CaY2Au3 (P4/mmm)

The starting structure is a calculated one from the Alexandria database (agm003436540).

How was it computed?
Our DFT code relaxed the cell in r2SCAN, with our DFT code's soft PAW datasets, plane waves to 500 eV, Gaussian smearing of 0.1 eV. That geometry also served for the hybrid HSE06 (our DFT code). A copy was also relaxed with PBEsol (our DFT code) and r2SCAN+SOC (our DFT code).

Computing times, on virtual CPUs of a shared AMD EPYC server
Method | k-points | One run
r2SCAN (our DFT code) | 10×10×4 | 49 s on 1 CPU
r2SCAN (VASP) | 10×10×4 | not given
PBEsol (our DFT code) | 10×10×4 | 32 s on 1 CPU
TM (VASP) | 10×10×4 | not given
r2SCAN+SOC (our DFT code) | 10×10×4 | 52 s on 2 CPUs
HSE06 (our DFT code) | 10×10×4 | 38 s on 8 CPUs
HSE12s+SOC (our DFT code) | 10×10×4 | 2.4 min on 16 CPUs
One run is the wall time to compute the 6-atom cell from scratch, at fixed geometry with those k-points, plus any analysis of its bands, orbitals and charges, which differs between methods.

HSE06 tends to make a metal's bands too wide and its moments too large, so a GGA is often nearer to measurement. The density of states is a broadened average over interpolated bands, and can be 20% or more from the value at the Fermi level itself.

Where are the atoms?
The crystal is tetragonal (P4/mmm). Its primitive cell in fractional coordinates:
a, b, c = 3.593, 3.593, 10.83 Å; α, β, γ = 90°, 90°, 90°
Ca 0 0 0
Y 0 0 0.3328
Y 0 0 0.6672
Au 0.5 0.5 0.5
Au 0.5 0.5 0.1817
Au 0.5 0.5 0.8183

What does the calculation predict?
Property | r2SCAN | HSE06 | PBEsol | r2SCAN+SOC
Formation energy (eV/atom) | −0.900 | n/a | −0.833 | −0.925
Volume per atom (Å³) | 23.30 | n/a | 22.65 | 23.14
Bulk modulus (GPa) | n/a | n/a | 76 | n/a
Density of states at E_F (states/eV per atom) | 0.64 | 0.56 | 0.67 | 0.56
Highest phonon at Γ (cm⁻¹) | n/a | n/a | 187 | n/a

It has no band gap in r2SCAN. It has none in HSE06 or HSE12s+SOC either.

What is known of its stability?
At 0 K, PBEsol finds no imaginary vibration at the zone centre.